Crystal record: V3Mn3Ga2N2 (P-4m2)

The starting structure is that of Cr3GaN (Pm-3m), with Cr replaced by equal parts of V and Mn in one ordered arrangement.

The DFT code relaxed the cell in PBE, with the DFT code's soft PAW datasets, plane waves to 420 eV, Gaussian smearing of 0.1 eV. A copy was also relaxed with the machine-learned potential MACE-MPA-0.

Computing times, on virtual CPUs of a shared Intel Xeon (Granite Rapids) server
Method | k-points | One run
PBE | 8×8×4 | 93 s on 6 CPUs
MACE-MPA-0 | n/a | under 1 s on 1 CPU
One run is the wall time to compute the 10-atom cell from scratch, at fixed geometry with those k-points, plus any analysis of its bands, orbitals and charges, which differs between methods.

The density of states is a broadened average over interpolated bands, and can be 20% or more from the value at the Fermi level itself. The formation energy's elemental references include antiferromagnetic fcc Mn. Bulk V3Mn3Ga2N2 was computed with parallel spins. At its relaxed geometry under PBE, the lower of two antiparallel starts ends within 15 meV per magnetic atom, so the true order is left open.

Property | PBE | MACE-MPA-0
Formation energy (eV/atom) | −0.472 | −0.534
Spin moment per atom (μB) | 0.39 | n/a
Volume per atom (Å³) | 11.62 | 11.96
Bulk modulus (GPa) | n/a | 145
Density of states at E_F (states/eV per atom) | 0.86 | n/a

It has no band gap in PBE, and the states at the Fermi level are mainly V d and Mn d. r2SCAN in a DFT program has no result, as it didn't converge within the allowed steps. The hybrid HSEsol in a DFT program has no result, as its electronic state failed the program's own checks.

At 0 K, MACE-MPA-0 finds no imaginary vibration in a supercell of 40 atoms.

The crystal is tetragonal (P-4m2). Its primitive cell in POSCAR format:
V3Mn3Ga2N2
1.0
0 -2.7417 2.7417
0 2.7417 2.7417
-7.7265 0 0
N V Mn Ga
2 3 3 2
Direct
0.5 0.5 0.2543
0.5 0.5 0.7457
0.5 0.5 0
0 0.5 0.2624
0.5 0 0.7376
0.5 0 0.2606
0.5 0.5 0.5
0 0.5 0.7394
0 0 0
0 0 0.5